Relaxed structures: BeHg3S4

In BeHg3S4, every Hg atom was replaced by Mg or Pb. Each began in the structure of BeHg3S4, and the atoms and the lattice relaxed within its symmetry.

BeHg3S4 (I-42m), relaxed in PBEsol (VASP):
{"group": "I-42m", "cell": {"a": 5.619, "c": 11.131}, "sites": [["Be", "2b", 0, 0, 0.5], ["Hg", "2a", 0, 0, 0], ["Hg", "4d", 0, 0.5, 0.25], ["S", "8i", 0.2166, 0.2166, 0.6101]]}

BeHg3S4 (I-42m), relaxed in vdW-DF2 (VASP):
{"group": "I-42m", "cell": {"a": 5.879, "c": 11.589}, "sites": [["Be", "2b", 0, 0, 0.5], ["Hg", "2a", 0, 0, 0], ["Hg", "4d", 0, 0.5, 0.25], ["S", "8i", 0.2111, 0.2111, 0.6079]]}

BeMg3S4 (I-42m), relaxed in vdW-DF2 (VASP):
{"group": "I-42m", "cell": {"a": 5.547, "c": 10.986}, "sites": [["Be", "2b", 0, 0, 0.5], ["Mg", "2a", 0, 0, 0], ["Mg", "4d", 0, 0.5, 0.25], ["S", "8i", 0.2264, 0.2264, 0.6155]]}

BePb3S4 (I-42m), unstable to distortion according to a learned potential, relaxed in vdW-DF2 (VASP):
{"group": "I-42m", "cell": {"a": 6.337, "c": 12.316}, "sites": [["Be", "2b", 0, 0, 0.5], ["Pb", "2a", 0, 0, 0], ["Pb", "4d", 0, 0.5, 0.25], ["S", "8i", 0.1986, 0.1986, 0.6021]]}

BePb3S4 (I-42m), held on the lattice of BeHg3S4, relaxed in r2SCAN (VASP):
{"group": "I-42m", "cell": {"a": 5.669, "c": 11.204}, "sites": [["Be", "2b", 0, 0, 0.5], ["Pb", "2a", 0, 0, 0], ["Pb", "4d", 0, 0.5, 0.25], ["S", "8i", 0.1994, 0.1994, 0.6016]]}

BePb3S4 (I-42m), held on the lattice of BeHg3S4, relaxed in PBEsol (VASP):
{"group": "I-42m", "cell": {"a": 5.619, "c": 11.131}, "sites": [["Be", "2b", 0, 0, 0.5], ["Pb", "2a", 0, 0, 0], ["Pb", "4d", 0, 0.5, 0.25], ["S", "8i", 0.1991, 0.1991, 0.6018]]}

BePb3S4 (I-42m), held on the lattice of BeHg3S4, relaxed in vdW-DF2 (VASP):
{"group": "I-42m", "cell": {"a": 5.879, "c": 11.589}, "sites": [["Be", "2b", 0, 0, 0.5], ["Pb", "2a", 0, 0, 0], ["Pb", "4d", 0, 0.5, 0.25], ["S", "8i", 0.198, 0.198, 0.6013]]}
